Relaxed structures: Cs2SiS3

A uniaxial stress strained Cs2SiS3 along [010]. Positive strain is tensile. The atoms and the rest of the lattice relaxed, so that the only stress is the imposed one.

Cs2SiS3 (C2/m), relaxed in r2SCAN (our DFT code):
{"group": "C2/m", "cell": {"a": 13.798, "b": 7.211, "c": 10.0, "beta": 125.5}, "sites": [["Cs", "4i", 0.0785, 0, 0.3576], ["Cs", "4i", 0.2002, 0.5, 0.8133], ["S", "4g", 0, 0.2762, 0], ["S", "4i", 0.1089, 0.5, 0.3784], ["S", "4i", 0.2205, 0, 0.7805], ["Si", "4i", 0.1118, 0.5, 0.1733]]}

Cs2SiS3 (C2/m), relaxed in SCAN+rVV10 (VASP):
{"group": "C2/m", "cell": {"a": 13.583, "b": 7.129, "c": 9.838, "beta": 124.95}, "sites": [["Cs", "4i", 0.078, 0, 0.3565], ["Cs", "4i", 0.2023, 0.5, 0.8136], ["S", "4g", 0, 0.2742, 0], ["S", "4i", 0.1077, 0.5, 0.3817], ["S", "4i", 0.2192, 0, 0.7796], ["Si", "4i", 0.1118, 0.5, 0.1748]]}

Cs2SiS3 (C2/m), relaxed in r2SCAN+D4 (our DFT code):
{"group": "C2/m", "cell": {"a": 13.7, "b": 7.166, "c": 9.917, "beta": 125.29}, "sites": [["Cs", "4i", 0.078, 0, 0.3572], ["Cs", "4i", 0.2007, 0.5, 0.8128], ["S", "4g", 0, 0.2747, 0], ["S", "4i", 0.1089, 0.5, 0.3805], ["S", "4i", 0.2198, 0, 0.7804], ["Si", "4i", 0.1119, 0.5, 0.174]]}

Cs2SiS3 (C2/m), -0.75% uniaxial strain along [010], relaxed in r2SCAN (our DFT code):
{"group": "C2/m", "cell": {"a": 13.815, "b": 7.157, "c": 10.021, "beta": 125.53}, "sites": [["Cs", "4i", 0.0785, 0, 0.3581], ["Cs", "4i", 0.2004, 0.5, 0.8139], ["S", "4g", 0, 0.2745, 0], ["S", "4i", 0.1089, 0.5, 0.3778], ["S", "4i", 0.2208, 0, 0.7805], ["Si", "4i", 0.1116, 0.5, 0.173]]}

Cs2SiS3 (C2/m), -0.75% uniaxial strain along [010], relaxed in PBEsol (our DFT code):
{"group": "C2/m", "cell": {"a": 13.669, "b": 7.027, "c": 9.911, "beta": 125.69}, "sites": [["Cs", "4i", 0.0795, 0, 0.3593], ["Cs", "4i", 0.1984, 0.5, 0.8147], ["S", "4g", 0, 0.2693, 0], ["S", "4i", 0.1101, 0.5, 0.382], ["S", "4i", 0.2176, 0, 0.7789], ["Si", "4i", 0.1126, 0.5, 0.1743]]}

Cs2SiS3 (C2/m), -0.75% uniaxial strain along [010], relaxed in SCAN+rVV10 (VASP):
{"group": "C2/m", "cell": {"a": 13.606, "b": 7.074, "c": 9.858, "beta": 125.02}, "sites": [["Cs", "4i", 0.0776, 0, 0.3571], ["Cs", "4i", 0.2021, 0.5, 0.8137], ["S", "4g", 0, 0.2723, 0], ["S", "4i", 0.108, 0.5, 0.3814], ["S", "4i", 0.2195, 0, 0.7799], ["Si", "4i", 0.1117, 0.5, 0.1745]]}

Cs2SiS3 (C2/m), -1.5% uniaxial strain along [010], relaxed in r2SCAN (our DFT code):
{"group": "C2/m", "cell": {"a": 13.833, "b": 7.103, "c": 10.044, "beta": 125.58}, "sites": [["Cs", "4i", 0.0784, 0, 0.3586], ["Cs", "4i", 0.2006, 0.5, 0.8145], ["S", "4g", 0, 0.2729, 0], ["S", "4i", 0.1089, 0.5, 0.3772], ["S", "4i", 0.221, 0, 0.7806], ["Si", "4i", 0.1114, 0.5, 0.1728]]}

Cs2SiS3 (C2/m), -1.5% uniaxial strain along [010], relaxed in PBEsol (our DFT code):
{"group": "C2/m", "cell": {"a": 13.686, "b": 6.974, "c": 9.938, "beta": 125.75}, "sites": [["Cs", "4i", 0.0795, 0, 0.3598], ["Cs", "4i", 0.1987, 0.5, 0.8156], ["S", "4g", 0, 0.2675, 0], ["S", "4i", 0.11, 0.5, 0.3812], ["S", "4i", 0.2178, 0, 0.7788], ["Si", "4i", 0.1124, 0.5, 0.174]]}

Cs2SiS3 (C2/m), -1.5% uniaxial strain along [010], relaxed in SCAN+rVV10 (VASP):
{"group": "C2/m", "cell": {"a": 13.626, "b": 7.02, "c": 9.875, "beta": 125.07}, "sites": [["Cs", "4i", 0.0772, 0, 0.3574], ["Cs", "4i", 0.2017, 0.5, 0.814], ["S", "4g", 0, 0.2707, 0], ["S", "4i", 0.1085, 0.5, 0.3812], ["S", "4i", 0.2196, 0, 0.78], ["Si", "4i", 0.1117, 0.5, 0.1743]]}

Cs2SiS3 (C2/m), -2.25% uniaxial strain along [010], relaxed in r2SCAN (our DFT code):
{"group": "C2/m", "cell": {"a": 13.855, "b": 7.049, "c": 10.068, "beta": 125.64}, "sites": [["Cs", "4i", 0.0784, 0, 0.3592], ["Cs", "4i", 0.2007, 0.5, 0.8152], ["S", "4g", 0, 0.2712, 0], ["S", "4i", 0.1089, 0.5, 0.3766], ["S", "4i", 0.2213, 0, 0.7805], ["Si", "4i", 0.1113, 0.5, 0.1725]]}

Cs2SiS3 (C2/m), -2.25% uniaxial strain along [010], relaxed in PBEsol (our DFT code):
{"group": "C2/m", "cell": {"a": 13.708, "b": 6.92, "c": 9.966, "beta": 125.82}, "sites": [["Cs", "4i", 0.0794, 0, 0.3603], ["Cs", "4i", 0.1989, 0.5, 0.8166], ["S", "4g", 0, 0.2658, 0], ["S", "4i", 0.11, 0.5, 0.3805], ["S", "4i", 0.218, 0, 0.7786], ["Si", "4i", 0.1122, 0.5, 0.1738]]}

Cs2SiS3 (C2/m), -2.25% uniaxial strain along [010], relaxed in SCAN+rVV10 (VASP):
{"group": "C2/m", "cell": {"a": 13.645, "b": 6.967, "c": 9.89, "beta": 125.11}, "sites": [["Cs", "4i", 0.0769, 0, 0.3579], ["Cs", "4i", 0.2014, 0.5, 0.8141], ["S", "4g", 0, 0.2694, 0], ["S", "4i", 0.1089, 0.5, 0.3811], ["S", "4i", 0.2198, 0, 0.78], ["Si", "4i", 0.1117, 0.5, 0.1742]]}

Cs2SiS3 (C2/m), -2.25% uniaxial strain along [010], relaxed in r2SCAN+D4 (our DFT code):
{"group": "C2/m", "cell": {"a": 13.758, "b": 7.005, "c": 9.974, "beta": 125.42}, "sites": [["Cs", "4i", 0.0776, 0, 0.3587], ["Cs", "4i", 0.2007, 0.5, 0.8139], ["S", "4g", 0, 0.2698, 0], ["S", "4i", 0.1092, 0.5, 0.3793], ["S", "4i", 0.2206, 0, 0.7806], ["Si", "4i", 0.1115, 0.5, 0.1733]]}

Cs2SiS3 (C2/m), -2.25% uniaxial strain along [010], other dimensions held, relaxed in r2SCAN (our DFT code):
{"group": "C2/m", "cell": {"a": 13.798, "b": 7.049, "c": 10.0, "beta": 125.49}, "sites": [["Cs", "4i", 0.0779, 0, 0.3586], ["Cs", "4i", 0.2005, 0.5, 0.814], ["S", "4g", 0, 0.2712, 0], ["S", "4i", 0.1091, 0.5, 0.3785], ["S", "4i", 0.2209, 0, 0.7806], ["Si", "4i", 0.1115, 0.5, 0.1731]]}

Cs2SiS3 (C2/m), -2.25% uniaxial strain along [010], other dimensions held, relaxed in PBEsol (our DFT code):
{"group": "C2/m", "cell": {"a": 13.652, "b": 6.92, "c": 9.89, "beta": 125.64}, "sites": [["Cs", "4i", 0.0789, 0, 0.3596], ["Cs", "4i", 0.1986, 0.5, 0.8149], ["S", "4g", 0, 0.2659, 0], ["S", "4i", 0.1104, 0.5, 0.3828], ["S", "4i", 0.2177, 0, 0.7788], ["Si", "4i", 0.1124, 0.5, 0.1744]]}

Cs2SiS3 (C2/m), -2.25% uniaxial strain along [010], other dimensions held, relaxed in SCAN+rVV10 (VASP):
{"group": "C2/m", "cell": {"a": 13.588, "b": 6.967, "c": 9.842, "beta": 124.98}, "sites": [["Cs", "4i", 0.0768, 0, 0.3576], ["Cs", "4i", 0.2016, 0.5, 0.814], ["S", "4g", 0, 0.2694, 0], ["S", "4i", 0.1089, 0.5, 0.3825], ["S", "4i", 0.2194, 0, 0.7798], ["Si", "4i", 0.1117, 0.5, 0.1747]]}
